Monoclinic Al2GaB2P5 from first principles

This crystal was built from Al3B2P5 (Imm2; itself made from AlP by substitution) by replacing 33.3% of the Al by Ga in an ordered pattern.

Method
The geometry is from HSE06 (our DFT code, 420 eV cutoff) under symmetry constraints. Values from r2SCAN (our DFT code) and the machine-learned potential SevenNet-0 follow a separate relaxation.

Computing times, on virtual CPUs of a shared AMD EPYC server
Method | k-points | One run
HSE06 (our DFT code) | 4×4×4 | 1.9 min on 1 CPU
r2SCAN (our DFT code) | 7×7×7 | 2 min on 1 CPU
r2SCAN+rVV10 (our DFT code) | 7×7×7 | 66 s on 1 CPU
MS1 (VASP) | 7×7×7 | not given
HISS (our DFT code) | 4×4×4 | 90 s on 1 CPU
SevenNet-0 | n/a | under 1 s on 1 CPU
One run is the wall time to compute the 10-atom cell from scratch, at fixed geometry with those k-points, plus any analysis of its bands, orbitals and charges, which differs between methods. Semilocal runs correct the energies, forces and stresses of HSE06 (our DFT code) and HISS (our DFT code) for a coarse k-mesh, and a single run's time leaves them out.

The formation energy's elemental references include orthorhombic P. The HSE06 k-mesh is coarse, which can put its gap about 0.05 eV off.

Structure
The crystal is monoclinic (Cm). Its primitive cell in extended XYZ format, in Å:
10
Lattice="-3.5608 0 0 0 0.0032 -5.0566 1.7804 -9.1758 -2.5225" pbc="T T T"
B -1.78 -3.825 -2.454
B 0 -5.336 -4.983
Ga 0 -2.074 -5.046
Al -1.78 -7.117 -2.514
Al 0 -9.173 -5.069
P -1.78 -2.11 -1.45
P 0 -3.907 -3.577
P -1.78 -5.257 -6.103
P 0 -7.056 -3.979
P 0 -0.005 -3.985

Properties
Property | Method and value
Band gap (eV) | HSE06 gives 1.16, r2SCAN gives 0.82
Formation energy (eV/atom) | HSE06 gives −0.400, r2SCAN gives −0.408, SevenNet-0 gives −0.340
Volume per atom (Å³) | HSE06 gives 16.52, r2SCAN gives 16.62, SevenNet-0 gives 16.75
Bulk modulus (GPa) | SevenNet-0 gives 94

In HSE06 the gap is direct. PBEsol in our DFT code disagrees on the band gap, giving 0.26 eV. Local-orbital LDA in the program CP2K disagrees on the band gap, giving 0.29 eV.

Stability
At 0 K, HSE06 finds no imaginary vibration at the zone centre.